Relaxed structures: YAlCO

One point defect at a time was put into YAlCO: Al vacancy; Al-on-Y antisite (next to 6 O). The perfect cell has 32 atoms. Its lattice was held, and the atoms relaxed.

A neutral Al vacancy in YAlCO (R-3m), 32-atom cell, spin-polarized, relaxed in r2SCAN:
{"group": "R3m", "cell": {"a": 6.917, "c": 30.95}, "sites": [["Al", "3a", 0, 0, 0.2402], ["Al", "9b", 0.1722, 0.3444, 0.0924], ["Al", "9b", 0.1744, 0.3487, 0.5746], ["C", "3a", 0, 0, 0.1116], ["C", "3a", 0, 0, 0.8812], ["C", "9b", 0.0009, 0.5005, 0.8863], ["C", "9b", 0.0315, 0.5158, 0.1195], ["O", "3a", 0, 0, 0.2975], ["O", "3a", 0, 0, 0.6912], ["O", "9b", 0.175, 0.35, 0.0348], ["O", "9b", 0.18, 0.3601, 0.6322], ["Y", "3a", 0, 0, 0.0091], ["Y", "3a", 0, 0, 0.507], ["Y", "9b", 0.0055, 0.5027, 0.4973], ["Y", "9b", 0.1692, 0.3385, 0.3303]]}

A neutral Al vacancy in YAlCO (R-3m), 32-atom cell, spin-polarized, relaxed in PBEsol (doubtful):
{"group": "R3m", "cell": {"a": 6.89, "c": 30.78}, "sites": [["Al", "3a", 0, 0, 0.24], ["Al", "9b", 0.1721, 0.3443, 0.0926], ["Al", "9b", 0.1745, 0.3489, 0.5743], ["C", "3a", 0, 0, 0.1122], ["C", "3a", 0, 0, 0.8806], ["C", "9b", 0.0011, 0.5005, 0.886], ["C", "9b", 0.0318, 0.5159, 0.12], ["O", "3a", 0, 0, 0.2977], ["O", "3a", 0, 0, 0.6912], ["O", "9b", 0.1749, 0.3498, 0.0346], ["O", "9b", 0.1801, 0.3602, 0.6323], ["Y", "3a", 0, 0, 0.0091], ["Y", "3a", 0, 0, 0.5074], ["Y", "9b", 0.005, 0.5025, 0.4974], ["Y", "9b", 0.1694, 0.3387, 0.3302]]}

A neutral Al vacancy in YAlCO (R-3m), 32-atom cell, spin-polarized, relaxed in r2SCAN+D3(BJ)-ATM:
{"group": "R3m", "cell": {"a": 6.901, "c": 30.883}, "sites": [["Al", "3a", 0, 0, 0.7598], ["Al", "9b", 0.011, 0.5055, 0.241], ["Al", "9b", 0.0153, 0.5076, 0.7587], ["C", "3a", 0, 0, 0.1188], ["C", "3a", 0, 0, 0.8885], ["C", "9b", 0.1671, 0.3341, 0.447], ["C", "9b", 0.1821, 0.3642, 0.2138], ["O", "3a", 0, 0, 0.3085], ["O", "3a", 0, 0, 0.7026], ["O", "9b", 0.0171, 0.5085, 0.2985], ["O", "9b", 0.0269, 0.5134, 0.7011], ["Y", "3a", 0, 0, 0.4932], ["Y", "3a", 0, 0, 0.9907], ["Y", "9b", 0.0052, 0.5026, 0.0031], ["Y", "9b", 0.1694, 0.3389, 0.836]]}

A neutral Al-on-Y antisite (next to 6 O) in YAlCO (R-3m), 32-atom cell, relaxed in r2SCAN:
{"group": "R-3m", "cell": {"a": 6.917, "c": 30.95}, "sites": [["Al", "3a", 0, 0, 0], ["Al", "6c", 0, 0, 0.2417], ["Al", "18h", 0.0095, 0.5048, 0.7577], ["C", "6c", 0, 0, 0.1177], ["C", "18h", 0.0013, 0.5007, 0.1124], ["O", "6c", 0, 0, 0.3014], ["O", "18h", 0.0414, 0.5207, 0.6989], ["Y", "3b", 0, 0, 0.5], ["Y", "9d", 0, 0.5, 0.5], ["Y", "9e", 0, 0.5, 0]]}

A neutral Al-on-Y antisite (next to 6 O) in YAlCO (R-3m), 32-atom cell, relaxed in PBEsol:
{"group": "R-3m", "cell": {"a": 6.89, "c": 30.78}, "sites": [["Al", "3a", 0, 0, 0], ["Al", "6c", 0, 0, 0.2412], ["Al", "18h", 0.0089, 0.5044, 0.7581], ["C", "6c", 0, 0, 0.1182], ["C", "18h", 0.0015, 0.5007, 0.1131], ["O", "6c", 0, 0, 0.3014], ["O", "18h", 0.04, 0.52, 0.6988], ["Y", "3b", 0, 0, 0.5], ["Y", "9d", 0, 0.5, 0.5], ["Y", "9e", 0, 0.5, 0]]}

A neutral Al-on-Y antisite (next to 6 O) in YAlCO (R-3m), 32-atom cell, relaxed in r2SCAN+D3(BJ)-ATM:
{"group": "R-3m", "cell": {"a": 6.901, "c": 30.883}, "sites": [["Al", "3a", 0, 0, 0], ["Al", "6c", 0, 0, 0.2417], ["Al", "18h", 0.0094, 0.5047, 0.7577], ["C", "6c", 0, 0, 0.1177], ["C", "18h", 0.0014, 0.5007, 0.1124], ["O", "6c", 0, 0, 0.3014], ["O", "18h", 0.0416, 0.5208, 0.6989], ["Y", "3b", 0, 0, 0.5], ["Y", "9d", 0, 0.5, 0.5], ["Y", "9e", 0, 0.5, 0]]}
